Crystal record: MnFe3 (Cmmm)

The starting structure is that of Fe (Fm-3m), with 1/4 of the Fe replaced by Mn in one ordered arrangement.

How was it computed?
Structure relaxed by PBEsol in the program VASP. Relaxed separately: the machine-learned potential SevenNet-0, r2SCAN (our DFT code) and PBE (our DFT code).

Computing times, on virtual CPUs of a shared Intel Xeon (Granite Rapids) server
Method | k-points | One run
PBEsol (VASP) | 10×10×16 | not given
PBE (our DFT code) | 10×10×16 | 53 s on 1 CPU
r2SCAN (our DFT code) | 10×10×16 | 92 s on 1 CPU
SevenNet-0 | n/a | under 1 s on 1 CPU
One run is the wall time to compute the 4-atom cell from scratch, at fixed geometry with those k-points, plus any analysis of its bands, orbitals and charges, which differs between methods.

The density of states is a broadened average over interpolated bands, and can be 20% or more from the value at the Fermi level itself. The properties listed below are for a state without spin. A further run found that under PBEsol a magnetic state lies lower, so the missing moment comes from the set-up and isn't that functional's prediction. The formation energy's elemental references include antiferromagnetic fcc Mn. The Fermi velocity is from interpolated bands, which at times puts it 10 to 20% too low.

Where are the atoms?
The crystal is orthorhombic, Cmmm (No. 65), with a = 4.830 Å, b = 6.835 Å, c = 2.415 Å. Its sites are Mn 2a (0, 0, 0); Fe 2b (0, 1/2, 0), 4f (1/4, 1/4, 1/2).

What is known of its stability?
At 0 K, PBEsol in our DFT code finds no imaginary vibration at the zone centre, though SevenNet-0 finds a vibration that is very soft or unstable. In PBEsol another structure, of space group P-6m2, lies 79 meV/atom lower than this state with no moment.

What does the calculation predict?
Property | PBEsol | SevenNet-0 | r2SCAN | PBE
Formation energy (eV/atom) | 0.037 | 0.037 | 0.677 | 0.117
Volume per atom (Å³) | 9.97 | 10.77 | 10.04 | 10.37
Bulk modulus (GPa) | n/a | 212 | n/a | n/a
Density of states at E_F (states/eV per atom) | 1.70 | n/a | 1.65 | 1.77
Highest phonon at Γ (cm⁻¹) | n/a | 239 | n/a | n/a
Mean Fermi velocity (10⁵ m/s) | 2.9 | n/a | 2.9 | 2.8

It has no band gap in PBEsol, and the states at the Fermi level are mainly Fe d and Mn d. The force field MEAM disagrees on the volume per atom, giving 11.92 Å³.